Relaxed structures: SrCaOsH6

In SrCaOsH6, one Os atom in 4 was replaced by Co, Ru or Re. All runs used one cell of 36 atoms, in which the atoms and the lattice relaxed.

Co substituting for Os in SrCaOsH6 (F-43m), 1 in 4, spin-polarized, relaxed in r2SCAN (VASP):
{"group": "P-43m", "cell": {"a": 7.386}, "sites": [["Ca", "4e", 0.2507, 0.2507, 0.7493], ["Co", "1a", 0, 0, 0], ["H", "6f", 0, 0, 0.217], ["H", "6g", 0.2331, 0.5, 0.5], ["H", "12h", 0, 0.2667, 0.5], ["Os", "3c", 0, 0.5, 0.5], ["Sr", "4e", 0.2466, 0.2466, 0.2466]]}

Co substituting for Os in SrCaOsH6 (F-43m), 1 in 4, spin-polarized, relaxed in PBEsol (VASP):
{"group": "P-43m", "cell": {"a": 7.318}, "sites": [["Ca", "4e", 0.2511, 0.2511, 0.7489], ["Co", "1a", 0, 0, 0], ["H", "6f", 0, 0, 0.2163], ["H", "6g", 0.2356, 0.5, 0.5], ["H", "12h", 0, 0.264, 0.5], ["Os", "3c", 0, 0.5, 0.5], ["Sr", "4e", 0.2468, 0.2468, 0.2468]]}

Ru substituting for Os in SrCaOsH6 (F-43m), 1 in 4, relaxed in r2SCAN (VASP):
{"group": "P-43m", "cell": {"a": 7.428}, "sites": [["Ca", "4e", 0.2501, 0.2501, 0.7499], ["H", "6f", 0, 0, 0.2306], ["H", "6g", 0.2319, 0.5, 0.5], ["H", "12h", 0, 0.2681, 0.5], ["Os", "3c", 0, 0.5, 0.5], ["Ru", "1a", 0, 0, 0], ["Sr", "4e", 0.2492, 0.2492, 0.2492]]}

Ru substituting for Os in SrCaOsH6 (F-43m), 1 in 4, relaxed in PBEsol (VASP):
{"group": "P-43m", "cell": {"a": 7.36}, "sites": [["Ca", "4e", 0.2501, 0.2501, 0.7499], ["H", "6f", 0, 0, 0.2325], ["H", "6g", 0.2344, 0.5, 0.5], ["H", "12h", 0, 0.2657, 0.5], ["Os", "3c", 0, 0.5, 0.5], ["Ru", "1a", 0, 0, 0], ["Sr", "4e", 0.2492, 0.2492, 0.2492]]}

Re substituting for Os in SrCaOsH6 (F-43m), 1 in 4, spin-polarized, relaxed in r2SCAN (VASP):
{"group": "P-43m", "cell": {"a": 7.459}, "sites": [["Ca", "4e", 0.2514, 0.2514, 0.7486], ["H", "6f", 0, 0, 0.238], ["H", "6g", 0.2311, 0.5, 0.5], ["H", "12h", 0, 0.2691, 0.5], ["Os", "3c", 0, 0.5, 0.5], ["Re", "1a", 0, 0, 0], ["Sr", "4e", 0.2507, 0.2507, 0.2507]]}

Re substituting for Os in SrCaOsH6 (F-43m), 1 in 4, spin-polarized, relaxed in PBEsol (VASP):
{"group": "P-43m", "cell": {"a": 7.389}, "sites": [["Ca", "4e", 0.2511, 0.2511, 0.7489], ["H", "6f", 0, 0, 0.2406], ["H", "6g", 0.2335, 0.5, 0.5], ["H", "12h", 0, 0.2666, 0.5], ["Os", "3c", 0, 0.5, 0.5], ["Re", "1a", 0, 0, 0], ["Sr", "4e", 0.2505, 0.2505, 0.2505]]}
